Relaxed structures: Nb3W2Mo

In Nb3W2Mo, every W atom was replaced by Ti, Ru or Ta. Each began in the structure of Nb3W2Mo, and the atoms and the lattice relaxed within its symmetry.

Nb3W2Mo (Amm2), relaxed in PBEsol (our DFT code):
{"group": "Amm2", "cell": {"a": 4.516, "b": 4.536, "c": 9.588}, "sites": [["Mo", "2b", 0.5, 0, 0.1671], ["Nb", "2a", 0, 0, 0.0011], ["Nb", "2a", 0, 0, 0.666], ["Nb", "2b", 0.5, 0, 0.8325], ["W", "2a", 0, 0, 0.3337], ["W", "2b", 0.5, 0, 0.4996]]}

Nb3W2Mo (Amm2), relaxed in LDA (VASP):
{"group": "Amm2", "cell": {"a": 4.5, "b": 4.52, "c": 9.555}, "sites": [["Mo", "2b", 0.5, 0, 0.1673], ["Nb", "2a", 0, 0, 0.0012], ["Nb", "2a", 0, 0, 0.6659], ["Nb", "2b", 0.5, 0, 0.8326], ["W", "2a", 0, 0, 0.3338], ["W", "2b", 0.5, 0, 0.4993]]}

Nb3W2Mo (Amm2), relaxed in r2SCAN+D3(BJ) (our DFT code):
{"group": "Amm2", "cell": {"a": 4.523, "b": 4.551, "c": 9.603}, "sites": [["Mo", "2b", 0.5, 0, 0.1672], ["Nb", "2a", 0, 0, 0.0012], ["Nb", "2a", 0, 0, 0.6659], ["Nb", "2b", 0.5, 0, 0.8324], ["W", "2a", 0, 0, 0.3338], ["W", "2b", 0.5, 0, 0.4995]]}

Nb3W2Mo (Amm2), relaxed in SCAN+rVV10 (VASP):
{"group": "Amm2", "cell": {"a": 4.518, "b": 4.548, "c": 9.604}, "sites": [["Mo", "2b", 0.5, 0, 0.1667], ["Nb", "2a", 0, 0, 0.0007], ["Nb", "2a", 0, 0, 0.6662], ["Nb", "2b", 0.5, 0, 0.8326], ["W", "2a", 0, 0, 0.3342], ["W", "2b", 0.5, 0, 0.4996]]}

Nb3W2Mo (Amm2), relaxed in HSE06 (our DFT code):
{"group": "Amm2", "cell": {"a": 4.517, "b": 4.552, "c": 9.638}, "sites": [["Mo", "2b", 0.5, 0, 0.1671], ["Nb", "2a", 0, 0, 0.0011], ["Nb", "2a", 0, 0, 0.6661], ["Nb", "2b", 0.5, 0, 0.8321], ["W", "2a", 0, 0, 0.3336], ["W", "2b", 0.5, 0, 0.5]]}

Nb3Ti2Mo (Amm2), relaxed in PBEsol (our DFT code):
{"group": "Amm2", "cell": {"a": 4.573, "b": 4.542, "c": 9.64}, "sites": [["Mo", "2b", 0.5, 0, 0.8305], ["Nb", "2a", 0, 0, 0.3362], ["Nb", "2a", 0, 0, 0.9916], ["Nb", "2b", 0.5, 0, 0.1758], ["Ti", "2a", 0, 0, 0.6705], ["Ti", "2b", 0.5, 0, 0.4954]]}

Nb3Ti2Mo (Amm2), relaxed in r2SCAN+D3(BJ) (our DFT code):
{"group": "Amm2", "cell": {"a": 4.621, "b": 4.536, "c": 9.66}, "sites": [["Mo", "2b", 0.5, 0, 0.8294], ["Nb", "2a", 0, 0, 0.3381], ["Nb", "2a", 0, 0, 0.9912], ["Nb", "2b", 0.5, 0, 0.177], ["Ti", "2a", 0, 0, 0.6693], ["Ti", "2b", 0.5, 0, 0.495]]}

Nb3Ti2Mo (Amm2), relaxed in HSE06 (our DFT code):
{"group": "Amm2", "cell": {"a": 4.673, "b": 4.551, "c": 9.662}, "sites": [["Mo", "2b", 0.5, 0, 0.8281], ["Nb", "2a", 0, 0, 0.3419], ["Nb", "2a", 0, 0, 0.9905], ["Nb", "2b", 0.5, 0, 0.1805], ["Ti", "2a", 0, 0, 0.6674], ["Ti", "2b", 0.5, 0, 0.4916]]}

Nb3Ru2Mo (Amm2), relaxed in PBEsol (our DFT code):
{"group": "Amm2", "cell": {"a": 4.5, "b": 4.417, "c": 9.497}, "sites": [["Mo", "2b", 0.5, 0, 0.8279], ["Nb", "2a", 0, 0, 0.0056], ["Nb", "2a", 0, 0, 0.3385], ["Nb", "2b", 0.5, 0, 0.1607], ["Ru", "2a", 0, 0, 0.6808], ["Ru", "2b", 0.5, 0, 0.4866]]}

Nb3Ru2Mo (Amm2), relaxed in r2SCAN+D3(BJ) (our DFT code):
{"group": "Amm2", "cell": {"a": 4.511, "b": 4.428, "c": 9.518}, "sites": [["Mo", "2b", 0.5, 0, 0.8276], ["Nb", "2a", 0, 0, 0.006], ["Nb", "2a", 0, 0, 0.3388], ["Nb", "2b", 0.5, 0, 0.1602], ["Ru", "2a", 0, 0, 0.6819], ["Ru", "2b", 0.5, 0, 0.4855]]}

Nb3Ru2Mo (Amm2), relaxed in HSE06 (our DFT code):
{"group": "Amm2", "cell": {"a": 4.51, "b": 4.434, "c": 9.525}, "sites": [["Mo", "2b", 0.5, 0, 0.8277], ["Nb", "2a", 0, 0, 0.0069], ["Nb", "2a", 0, 0, 0.3387], ["Nb", "2b", 0.5, 0, 0.1591], ["Ru", "2a", 0, 0, 0.6857], ["Ru", "2b", 0.5, 0, 0.4819]]}

Nb3Ta2Mo (Amm2), relaxed in PBEsol (our DFT code):
{"group": "Amm2", "cell": {"a": 4.585, "b": 4.583, "c": 9.78}, "sites": [["Mo", "2b", 0.5, 0, 0.8325], ["Nb", "2a", 0, 0, 0.3341], ["Nb", "2a", 0, 0, 0.9956], ["Nb", "2b", 0.5, 0, 0.1713], ["Ta", "2a", 0, 0, 0.6702], ["Ta", "2b", 0.5, 0, 0.4963]]}

Nb3Ta2Mo (Amm2), relaxed in LDA (VASP):
{"group": "Amm2", "cell": {"a": 4.574, "b": 4.558, "c": 9.737}, "sites": [["Mo", "2b", 0.5, 0, 0.8325], ["Nb", "2a", 0, 0, 0.3341], ["Nb", "2a", 0, 0, 0.996], ["Nb", "2b", 0.5, 0, 0.1707], ["Ta", "2a", 0, 0, 0.6701], ["Ta", "2b", 0.5, 0, 0.4966]]}

Nb3Ta2Mo (Amm2), relaxed in r2SCAN+D3(BJ) (our DFT code):
{"group": "Amm2", "cell": {"a": 4.589, "b": 4.605, "c": 9.811}, "sites": [["Mo", "2b", 0.5, 0, 0.1677], ["Nb", "2a", 0, 0, 0.0049], ["Nb", "2a", 0, 0, 0.6657], ["Nb", "2b", 0.5, 0, 0.8282], ["Ta", "2a", 0, 0, 0.3296], ["Ta", "2b", 0.5, 0, 0.504]]}

Nb3Ta2Mo (Amm2), relaxed in SCAN+rVV10 (VASP):
{"group": "Amm2", "cell": {"a": 4.583, "b": 4.598, "c": 9.798}, "sites": [["Mo", "2b", 0.5, 0, 0.168], ["Nb", "2a", 0, 0, 0.0039], ["Nb", "2a", 0, 0, 0.6659], ["Nb", "2b", 0.5, 0, 0.8285], ["Ta", "2a", 0, 0, 0.3298], ["Ta", "2b", 0.5, 0, 0.5038]]}

Nb3Ta2Mo (Amm2), relaxed in HSE06 (our DFT code):
{"group": "Amm2", "cell": {"a": 4.604, "b": 4.636, "c": 9.809}, "sites": [["Mo", "2b", 0.5, 0, 0.1677], ["Nb", "2a", 0, 0, 0.0061], ["Nb", "2a", 0, 0, 0.6658], ["Nb", "2b", 0.5, 0, 0.8263], ["Ta", "2a", 0, 0, 0.3283], ["Ta", "2b", 0.5, 0, 0.5058]]}

Nb3Ti2Mo (Amm2), held on the lattice of Nb3W2Mo, relaxed in r2SCAN (our DFT code):
{"group": "Amm2", "cell": {"a": 4.543, "b": 4.573, "c": 9.651}, "sites": [["Mo", "2b", 0.5, 0, 0.1699], ["Nb", "2a", 0, 0, 0.0089], ["Nb", "2a", 0, 0, 0.6632], ["Nb", "2b", 0.5, 0, 0.8238], ["Ti", "2a", 0, 0, 0.3294], ["Ti", "2b", 0.5, 0, 0.5048]]}

Nb3Ti2Mo (Amm2), held on the lattice of Nb3W2Mo, relaxed in PBEsol (our DFT code):
{"group": "Amm2", "cell": {"a": 4.516, "b": 4.536, "c": 9.588}, "sites": [["Mo", "2b", 0.5, 0, 0.1692], ["Nb", "2a", 0, 0, 0.0081], ["Nb", "2a", 0, 0, 0.6641], ["Nb", "2b", 0.5, 0, 0.825], ["Ti", "2a", 0, 0, 0.3294], ["Ti", "2b", 0.5, 0, 0.5042]]}

Nb3Ti2Mo (Amm2), held on the lattice of Nb3W2Mo, relaxed in r2SCAN+D3(BJ) (our DFT code):
{"group": "Amm2", "cell": {"a": 4.522, "b": 4.551, "c": 9.604}, "sites": [["Mo", "2b", 0.5, 0, 0.1698], ["Nb", "2a", 0, 0, 0.0086], ["Nb", "2a", 0, 0, 0.6631], ["Nb", "2b", 0.5, 0, 0.8241], ["Ti", "2a", 0, 0, 0.3297], ["Ti", "2b", 0.5, 0, 0.5046]]}

Nb3Ti2Mo (Amm2), held on the lattice of Nb3W2Mo, relaxed in HSE06 (our DFT code):
{"group": "Amm2", "cell": {"a": 4.517, "b": 4.553, "c": 9.635}, "sites": [["Mo", "2b", 0.5, 0, 0.1711], ["Nb", "2a", 0, 0, 0.0101], ["Nb", "2a", 0, 0, 0.6597], ["Nb", "2b", 0.5, 0, 0.8209], ["Ti", "2a", 0, 0, 0.3303], ["Ti", "2b", 0.5, 0, 0.5079]]}
